Relaxed structures: NaNbS2

A uniaxial stress strained NaNbS2 along [0001]. Positive strain is tensile. The atoms and the rest of the lattice relaxed, so that the only stress is the imposed one.

NaNbS2 (P63/mmc), -0.5% uniaxial strain along [0001], relaxed in PBEsol (Quantum ESPRESSO):
{"group": "P6_3/mmc", "cell": {"a": 3.378, "c": 14.112}, "sites": [["Na", "2a", 0, 0, 0], ["Nb", "2b", 0, 0, 0.25], ["S", "4f", "1/3", "2/3", 0.1409]]}

NaNbS2 (P63/mmc), -1% uniaxial strain along [0001], relaxed in PBEsol (Quantum ESPRESSO):
{"group": "P6_3/mmc", "cell": {"a": 3.381, "c": 14.041}, "sites": [["Na", "2a", 0, 0, 0], ["Nb", "2b", 0, 0, 0.25], ["S", "4f", "1/3", "2/3", 0.1406]]}

NaNbS2 (P63/mmc), -1.5% uniaxial strain along [0001], relaxed in PBEsol (Quantum ESPRESSO):
{"group": "P6_3/mmc", "cell": {"a": 3.384, "c": 13.97}, "sites": [["Na", "2a", 0, 0, 0], ["Nb", "2b", 0, 0, 0.25], ["S", "4f", "1/3", "2/3", 0.1402]]}

NaNbS2 (P63/mmc), -1.5% uniaxial strain along [0001], other dimensions held, relaxed in PBEsol (Quantum ESPRESSO):
{"group": "P6_3/mmc", "cell": {"a": 3.375, "c": 13.97}, "sites": [["Na", "2a", 0, 0, 0], ["Nb", "2b", 0, 0, 0.25], ["S", "4f", "1/3", "2/3", 0.1401]]}
